Crystal record: Mg6Se5S (P-62m)

Mg6Se5S was derived from MgSe (P63mc) by relaxing it anew from the NiAs type structure, then replacing 16.7% of the Se by S in an ordered pattern.

Our DFT code relaxed the cell in r2SCAN, with our DFT code's soft PAW datasets, plane waves to 500 eV, Gaussian smearing of 0.02 eV. A copy was also relaxed with PBEsol (our DFT code) and the machine-learned potential PET-OMAD-S.

Computing times, on virtual CPUs of a shared AMD EPYC server
Method | k-points | One run
r2SCAN (our DFT code) | 4×5×5 | 76 s on 1 CPU
PBEsol (our DFT code) | 4×5×5 | 39 s on 1 CPU
r2SCAN+D4 (our DFT code) | 4×5×5 | 23 s on 1 CPU
HSE06 (VASP) | 2×3×3 | not given
DD-PBE0 (our DFT code) | 2×3×3 | 57 s on 1 CPU
HSE06+BSE (VASP) | 4×4×4 | not given
PET-OMAD-S | n/a | under 1 s on 1 CPU
One run is the wall time to compute the 12-atom cell from scratch, at fixed geometry with those k-points, plus any analysis of its bands, orbitals and charges, which differs between methods. One run of DD-PBE0 (our DFT code) leaves out the run for its permittivity. The time of a method with +BSE in its name includes its semilocal bands and screening, but not the run whose gap it borrows.

The formation energy's elemental references include the S8 molecule.

Property | r2SCAN | PBEsol | PET-OMAD-S
Band gap (eV) | 3.24 | 2.48 | n/a
Formation energy (eV/atom) | −1.478 | −1.285 | −1.287
Volume per atom (Å³) | 20.07 | 19.83 | 19.85
Mean static permittivity | 14.8 | 15.4 | n/a
Bulk modulus (GPa) | n/a | 66 | 64

In r2SCAN the gap is direct in this ordered cell; the valence edge is mainly Se p. Excitons were added by the Bethe-Salpeter equation (HSE06+BSE, in VASP), on r2SCAN bands moved rigidly to the gap of HSE06. The equation's k-mesh and limited bands can put its refractive index 5% off, or 10% near the absorption edge. HSE06's gap is often 1 to 3 eV too narrow in a wide-gap crystal, and about 1 eV in a thin film, which puts the excitons too low by as much, and an index up to 15% too high. In HSE06+BSE, the mean refractive index at 589 nm is 2.75.

At 0 K, r2SCAN finds no imaginary vibration at the zone centre. Its r2SCAN energy of mixing from MgSe and MgS in the P63/mmc structure is +6 meV/atom.

The crystal is hexagonal (P-62m). Its primitive cell in extended XYZ format, in Å:
12
Lattice="0 0 6.3721 0 6.6063 0 -5.7212 -3.3031 0" pbc="T T T"
Mg 0 0.061 0.016
Mg -3.867 -0.031 0.016
Mg -1.854 3.272 0.016
Mg 0 0.061 3.17
Mg -3.867 -0.031 3.17
Mg -1.854 3.272 3.17
S 0 2.202 1.593
Se -3.814 2.202 1.593
Se -1.907 -1.101 1.593
Se -3.811 4.403 4.779
Se -1.91 1.099 4.779
Se 0 4.407 4.779